Orthorhombic TiV2Si6 from first principles

TiV2Si6 was derived from TiTa2Si6 (C222; itself made from TaSi2 by substitution) by replacing Ta by V.

How was it computed?
We optimised the atoms and lattice with plane-wave PBEsol in VASP, keeping the symmetry. For comparison we relaxed it with the machine-learned potential PET-OMAD-S and PW91 (GPAW).

Computing times, on virtual CPUs of a shared server
Method | k-points | One run
PBEsol (VASP) | 8×8×5 | not given
PW91 (GPAW) | 8×8×5 | 4.2 min on 2 CPUs
SCAN (VASP) | 8×8×5 | not given
PET-OMAD-S | n/a | under 1 s on 1 CPU
One run is the wall time to compute the 9-atom cell from scratch, at fixed geometry with those k-points, plus any analysis of its bands, orbitals and charges, which differs between methods.

The density of states is a broadened average over interpolated bands, and can be 20% or more from the value at the Fermi level itself.

Where are the atoms?
data_TiV2Si6
_symmetry_space_group_name_H-M 'C222'
_symmetry_Int_Tables_number 21
_cell_length_a 4.591
_cell_length_b 7.92
_cell_length_c 6.38
_cell_angle_alpha 90
_cell_angle_beta 90
_cell_angle_gamma 90
loop_
_atom_site_label
_atom_site_fract_x
_atom_site_fract_y
_atom_site_fract_z
Si1 0.245 0.0837 0.3366
Si2 0 0.1604 0
Ti1 0 0.5 0
V1 0.25 0.25 0.6676

What is known of its stability?
At 0 K, local-orbital LDA in the program SIESTA finds no imaginary vibration at the zone centre.

What does the calculation predict?
Property | Method and value
Formation energy (eV/atom) | PBEsol gives −0.616, PET-OMAD-S gives −0.606
Volume per atom (Å³) | PBEsol gives 12.89, PET-OMAD-S gives 12.89, PW91 gives 13.34
Bulk modulus (GPa) | PET-OMAD-S gives 161
Density of states at E_F (states/eV per atom) | PBEsol gives 0.33, PW91 gives 0.35
Highest phonon at Γ (cm⁻¹) | PET-OMAD-S gives 415

It has no band gap in PBEsol, and the states at the Fermi level are mainly V d and Ti d.